Relaxed structures: Cr2VAs2I2

Biaxial strain was applied to Cr2VAs2I2 in the (001) plane. Positive strain is tensile. Indices refer to the conventional cell of the ordered crystal (C2/m). The atoms and the rest of the lattice relaxed, so that the only stress is the imposed one.

Cr2VAs2I2 (C2/m), -2% biaxial strain in the (001) plane, spin-polarized, relaxed in PBEsol (doubtful: the cells may differ in a second way, such as a distortion that only some of them made, so their differences needn't come from the stated change):
{"group": "C2/m", "cell": {"a": 13.176, "b": 3.725, "c": 6.727, "beta": 115.25}, "sites": [["As", "4i", 0.1276, 0, 0.8122], ["Cr", "4i", 0.2443, 0.5, 0.7998], ["I", "4i", 0.1238, 0.5, 0.3041], ["V", "2a", 0, 0, 0]]}

Cr2VAs2I2 (C2/m), -1% biaxial strain in the (001) plane, spin-polarized, relaxed in PBEsol:
{"group": "C2/m", "cell": {"a": 13.329, "b": 3.763, "c": 6.814, "beta": 114.92}, "sites": [["As", "4i", 0.1322, 0, 0.8298], ["Cr", "4i", 0.2363, 0.5, 0.7847], ["I", "4i", 0.1235, 0.5, 0.3054], ["V", "2a", 0, 0, 0]]}

Cr2VAs2I2 (C2/m), +1% biaxial strain in the (001) plane, spin-polarized, relaxed in PBEsol:
{"group": "C2/m", "cell": {"a": 13.598, "b": 3.839, "c": 6.737, "beta": 115.89}, "sites": [["As", "4i", 0.1299, 0, 0.8267], ["Cr", "4i", 0.2313, 0.5, 0.7851], ["I", "4i", 0.126, 0.5, 0.3034], ["V", "2a", 0, 0, 0]]}

Cr2VAs2I2 (C2/m), +2% biaxial strain in the (001) plane, spin-polarized, relaxed in PBEsol:
{"group": "C2/m", "cell": {"a": 13.733, "b": 3.877, "c": 6.686, "beta": 116.55}, "sites": [["As", "4i", 0.128, 0, 0.8237], ["Cr", "4i", 0.2285, 0.5, 0.7863], ["I", "4i", 0.1268, 0.5, 0.303], ["V", "2a", 0, 0, 0]]}

Cr2VAs2I2 (C2/m), +2% biaxial strain in the (001) plane, other dimensions held, spin-polarized, relaxed in PBEsol:
{"group": "C2/m", "cell": {"a": 13.733, "b": 3.877, "c": 6.803, "beta": 115.82}, "sites": [["As", "4i", 0.1309, 0, 0.8309], ["Cr", "4i", 0.2297, 0.5, 0.7861], ["I", "4i", 0.1261, 0.5, 0.3018], ["V", "2a", 0, 0, 0]]}
